Orthorhombic PVO4 from first principles

This crystal was derived from BiNbO4 (Cmmm; itself made from VO2 by substitution) by replacing Bi by P, then replacing Nb by V.

The DFT code relaxed the cell in PBEsol, with the DFT code's soft PAW datasets, plane waves to 420 eV, Gaussian smearing of 0.1 eV. A copy was also relaxed with the machine-learned potential SevenNet-0 and r2SCAN.

Computing times, on virtual CPUs of a shared Intel Xeon (Granite Rapids) server
Method | k-points | One run
PBEsol | 8×8×14 | 2.3 min on 1 CPU
r2SCAN | 8×8×14 | 2.5 min on 1 CPU
HSE06 | 4×4×8 | 88 s on 2 CPUs
SevenNet-0 | n/a | under 1 s on 1 CPU
One run is the wall time to compute the 6-atom cell from scratch, at fixed geometry with those k-points, plus any analysis of its bands, orbitals and charges, which differs between methods.

The density of states is a broadened average over interpolated bands, and can be 20% or more from the value at the Fermi level itself. The formation energy's elemental references include orthorhombic P. Bulk PVO4 was computed with parallel spins. At its relaxed geometry under PBEsol, the lower of two antiparallel starts ends about 55 meV per magnetic atom lower, so the moment, gap and stability given are not the ground state's. A review of the runs doubts the spin moment per atom from HSE06, as the k-mesh, or the interpolation on it, may be too coarse. A review of the runs doubts the spin moment per atom from HSE06, as the run may have ended in a false, metastable or unconverged electronic or spin state.

The crystal is orthorhombic (Cmmm). Its primitive cell in POSCAR format:
PVO4
1.0
3.0803 -3.1516 0
3.0803 3.1516 0
0 0 2.6532
O V P
4 1 1
Direct
0.6799 0.3201 0
0.3201 0.6799 0
0.7713 0.7713 0.5
0.2287 0.2287 0.5
0 0 0
0.5 0.5 0.5

Property | Method and value
Formation energy (eV/atom) | PBEsol gives −2.104
Spin moment per atom (μB) | PBEsol gives 0.21, r2SCAN gives 0.33
Volume per atom (Å³) | PBEsol gives 8.59, SevenNet-0 gives 9.24
Bulk modulus (GPa) | PBEsol gives 264, SevenNet-0 gives 260
Density of states at E_F (states/eV per atom) | PBEsol gives 0.37, r2SCAN gives 0.18
Shear modulus (GPa) | PBEsol gives 151, SevenNet-0 gives 111
Highest phonon at Γ (cm⁻¹) | PBEsol gives 860, SevenNet-0 gives 859

It has no band gap in PBEsol, and the states at the Fermi level are mainly V d.

At 0 K, PBEsol finds no imaginary vibration at the zone centre.